Relaxed structures: Nb3Rh

In Nb3Rh, a fraction x of the Rh atoms was replaced by Au. Every composition used one cell of 8 atoms with 2 of these sites, and the atoms and the lattice relaxed.

Nb3Rh (Pm-3n), relaxed in MS-PBEl (VASP):
{"group": "Pm-3n", "cell": {"a": 5.135}, "sites": [["Nb", "6c", 0, 0.5, 0.25], ["Rh", "2a", 0, 0, 0]]}

Nb6RhAu (Pm-3), relaxed in LDA (GPAW):
{"group": "Pm-3", "cell": {"a": 5.102}, "sites": [["Au", "1a", 0, 0, 0], ["Nb", "6f", 0, 0.5, 0.2551], ["Rh", "1b", 0.5, 0.5, 0.5]]}

Nb6RhAu (Pm-3), relaxed in MS-PBEl (VASP):
{"group": "Pm-3", "cell": {"a": 5.165}, "sites": [["Au", "1a", 0, 0, 0], ["Nb", "6f", 0, 0.5, 0.2541], ["Rh", "1b", 0.5, 0.5, 0.5]]}

Nb3Au (Pm-3n), relaxed in MS-PBEl (VASP):
{"group": "Pm-3n", "cell": {"a": 5.196}, "sites": [["Au", "2a", 0, 0, 0], ["Nb", "6c", 0, 0.5, 0.25]]}
